Relaxed structures: CdAl2O4

In CdAl2O4, a fraction x of the Cd atoms was replaced by Mg. Every composition used one cell of 14 atoms with 2 of these sites, and the atoms and the lattice relaxed.

CdAl2O4 (Fd-3m), relaxed in PBEsol+D4 (our DFT code):
{"group": "Fd-3m", "origin": 2, "cell": {"a": 8.346}, "sites": [["Al", "16c", 0, 0, 0], ["Cd", "8b", 0.125, 0.125, 0.625], ["O", "32e", 0.0198, 0.0198, 0.2302]]}

CdAl2O4 (Fd-3m), relaxed in vdW-DF2 (SIESTA):
{"group": "Fd-3m", "origin": 2, "cell": {"a": 8.654}, "sites": [["Al", "16c", 0, 0, 0], ["Cd", "8b", 0.125, 0.125, 0.625], ["O", "32e", 0.0205, 0.0205, 0.2295]]}

MgCdAl4O8 (F-43m), relaxed in PBEsol+D4 (our DFT code):
{"group": "F-43m", "cell": {"a": 8.221}, "sites": [["Al", "16e", 0.1248, 0.1248, 0.1248], ["Cd", "4b", 0, 0, 0.5], ["Mg", "4d", 0.25, 0.25, 0.75], ["O", "16e", 0.111, 0.111, 0.889], ["O", "16e", 0.1446, 0.1446, 0.3554]]}

MgCdAl4O8 (F-43m), relaxed in r2SCAN+D3(BJ) (our DFT code):
{"group": "F-43m", "cell": {"a": 8.217}, "sites": [["Al", "16e", 0.125, 0.125, 0.125], ["Cd", "4b", 0, 0, 0.5], ["Mg", "4d", 0.25, 0.25, 0.75], ["O", "16e", 0.1109, 0.1109, 0.8891], ["O", "16e", 0.1449, 0.1449, 0.3551]]}

MgCdAl4O8 (F-43m), relaxed in mBEEF (VASP):
{"group": "F-43m", "cell": {"a": 8.242}, "sites": [["Al", "16e", 0.125, 0.125, 0.875], ["Cd", "4b", 0, 0, 0.5], ["Mg", "4c", 0.25, 0.25, 0.25], ["O", "16e", 0.1108, 0.1108, 0.1108], ["O", "16e", 0.1453, 0.1453, 0.6453]]}

MgCdAl4O8 (F-43m), relaxed in vdW-DF2 (SIESTA):
{"group": "F-43m", "cell": {"a": 8.497}, "sites": [["Al", "16e", 0.1251, 0.1251, 0.1251], ["Cd", "4b", 0, 0, 0.5], ["Mg", "4d", 0.25, 0.25, 0.75], ["O", "16e", 0.1108, 0.1108, 0.8892], ["O", "16e", 0.1452, 0.1452, 0.3548]]}
